Computed properties of Mg2CuHgO4 (R3m)

Mg2CuHgO4 was derived from Mg2CdZnO4 (R3m; itself made from ZnO by substitution) by replacing Cd by Ge, then replacing Zn by Hg, then replacing Ge by Cu.

Method
Structure relaxed by PBE+D3(BJ) in a DFT program.

Computing times, on virtual CPUs of a shared Intel Xeon (Granite Rapids) server
Method | k-points | One run
PBE+D3(BJ) | 13×13×13 | 4 min on 2 CPUs
One run is the wall time to compute the 8-atom cell from scratch, at fixed geometry with those k-points, plus any analysis of its bands, orbitals and charges, which differs between methods.

An atom moved by 0.9 Å as the cell relaxed, so its bonds may not be those that it was built with. The cell's proportions changed by 27% as it relaxed. A machine-learned potential finds that this structure, once disturbed, distorts and gains at least 58 meV per atom. The density of states is a broadened average over interpolated bands, and can be 20% or more from the value at the Fermi level itself. PBE+D3(BJ) often misses the gap of magnetic compounds like this one. Bulk Mg2CuHgO4 was computed with parallel spins. At its relaxed geometry under PBE+D3(BJ), the lower of two antiparallel starts ends within 15 meV per magnetic atom, so the true order is left open.

Structure
data_Mg2CuHgO4
_symmetry_space_group_name_H-M 'R3m'
_symmetry_Int_Tables_number 160
_cell_length_a 3.049
_cell_length_b 3.049
_cell_length_c 31.515
_cell_angle_alpha 90
_cell_angle_beta 90
_cell_angle_gamma 120
loop_
_atom_site_label
_atom_site_fract_x
_atom_site_fract_y
_atom_site_fract_z
O1 0 0 0.6115
O2 0 0 0.8707
O3 0 0 0.1292
O4 0 0 0.3896
Mg1 0 0 0.2434
Mg2 0 0 0.4999
Hg1 0 0 0.9991
Cu1 0 0 0.7567

Properties
Property | PBE+D3(BJ)
Formation energy (eV/atom) | −1.489
Spin moment per atom (μB) | 0.13
Volume per atom (Å³) | 10.57
Density of states at E_F (states/eV per atom) | 0.23

It has no band gap in PBE+D3(BJ), and the states at the Fermi level are mainly Cu d and O p.